Relaxed structures: WRh5

One point defect at a time was put into WRh5: Rh vacancy (next to 9 Rh and 3 W); W vacancy. The perfect cell has 36 atoms. Its lattice was held, and the atoms relaxed.

WRh5 (P-62m), relaxed in r2SCAN+rVV10+SOC:
{"group": "P-62m", "cell": {"a": 4.703, "c": 4.331}, "sites": [["Rh", "2c", "1/3", "2/3", 0], ["Rh", "3g", 0, 0.3358, 0.5], ["W", "1a", 0, 0, 0]]}

A neutral Rh vacancy (next to 9 Rh and 3 W) in WRh5 (P-62m), 36-atom cell, relaxed in r2SCAN:
{"group": "P-6", "cell": {"a": 8.172, "c": 8.685}, "sites": [["Rh", "1b", 0, 0, 0.5], ["Rh", "1c", "1/3", "2/3", 0], ["Rh", "1d", "1/3", "2/3", 0.5], ["Rh", "1e", "2/3", "1/3", 0], ["Rh", "1f", "2/3", "1/3", 0.5], ["Rh", "3j", 0.0015, 0.3264, 0], ["Rh", "3k", 0.3315, 0.0004, 0.5], ["Rh", "6l", 0.2159, 0.113, 0.2449], ["Rh", "6l", 0.2219, 0.4454, 0.2508], ["Rh", "6l", 0.5528, 0.1118, 0.2497], ["W", "3j", 0.0008, 0.6637, 0], ["W", "3k", 0.334, 0.3322, 0.5]]}

A neutral Rh vacancy (next to 9 Rh and 3 W) in WRh5 (P-62m), 36-atom cell, relaxed in PBEsol:
{"group": "P-6", "cell": {"a": 8.134, "c": 8.648}, "sites": [["Rh", "1b", 0, 0, 0.5], ["Rh", "1c", "1/3", "2/3", 0], ["Rh", "1d", "1/3", "2/3", 0.5], ["Rh", "1e", "2/3", "1/3", 0], ["Rh", "1f", "2/3", "1/3", 0.5], ["Rh", "3j", 0.0012, 0.3274, 0], ["Rh", "3k", 0.3316, 0.0003, 0.5], ["Rh", "6l", 0.2162, 0.1122, 0.2455], ["Rh", "6l", 0.2217, 0.4453, 0.2505], ["Rh", "6l", 0.5527, 0.1119, 0.2497], ["W", "3j", 0.0007, 0.6644, 0], ["W", "3k", 0.3339, 0.3325, 0.5]]}

A neutral Rh vacancy (next to 9 Rh and 3 W) in WRh5 (P-62m), 36-atom cell, relaxed in r2SCAN+rVV10+SOC:
{"group": "P-6", "cell": {"a": 8.147, "c": 8.663}, "sites": [["Rh", "1b", 0, 0, 0.5], ["Rh", "1c", "1/3", "2/3", 0], ["Rh", "1d", "1/3", "2/3", 0.5], ["Rh", "1e", "2/3", "1/3", 0], ["Rh", "1f", "2/3", "1/3", 0.5], ["Rh", "3j", 0.0015, 0.3264, 0], ["Rh", "3k", 0.3315, 0.0003, 0.5], ["Rh", "6l", 0.2159, 0.1126, 0.2448], ["Rh", "6l", 0.2219, 0.4454, 0.2508], ["Rh", "6l", 0.5527, 0.1119, 0.2497], ["W", "3j", 0.0007, 0.6642, 0], ["W", "3k", 0.334, 0.3322, 0.5]]}

A neutral W vacancy in WRh5 (P-62m), 36-atom cell, relaxed in r2SCAN:
{"group": "P-6m2", "cell": {"a": 8.172, "c": 8.685}, "sites": [["Rh", "6l", 0.3385, 0.0006, 0], ["Rh", "6m", 0.0004, 0.3328, 0.5], ["Rh", "6n", 0.22, 0.4401, 0.2491], ["Rh", "6n", 0.2201, 0.11, 0.2496], ["Rh", "6n", 0.5555, 0.1109, 0.2504], ["W", "1b", 0, 0, 0.5], ["W", "1c", "1/3", "2/3", 0], ["W", "1d", "1/3", "2/3", 0.5], ["W", "1e", "2/3", "1/3", 0], ["W", "1f", "2/3", "1/3", 0.5]]}

A neutral W vacancy in WRh5 (P-62m), 36-atom cell, relaxed in PBEsol:
{"group": "P-6m2", "cell": {"a": 8.134, "c": 8.648}, "sites": [["Rh", "6l", 0.3375, 0.0003, 0], ["Rh", "6m", 0.0002, 0.3327, 0.5], ["Rh", "6n", 0.2199, 0.4398, 0.2493], ["Rh", "6n", 0.2204, 0.1102, 0.2492], ["Rh", "6n", 0.5552, 0.1104, 0.2502], ["W", "1b", 0, 0, 0.5], ["W", "1c", "1/3", "2/3", 0], ["W", "1d", "1/3", "2/3", 0.5], ["W", "1e", "2/3", "1/3", 0], ["W", "1f", "2/3", "1/3", 0.5]]}
